Relaxed structures: Sb2MnFeO6

In Sb2MnFeO6, every Sb atom was replaced by P or La. Each began in the structure of Sb2MnFeO6, and the atoms and the lattice relaxed within its symmetry.

La2MnFeO6 (R-3), spin-polarized, not the ground state, unstable to distortion according to a learned potential, relaxed in PBEsol (VASP):
{"group": "R-3", "cell": {"a": 5.521, "c": 13.207}, "sites": [["Fe", "3b", 0, 0, 0.5], ["La", "6c", 0, 0, 0.2494], ["Mn", "3a", 0, 0, 0], ["O", "18f", 0.0089, 0.4356, 0.7485]]}
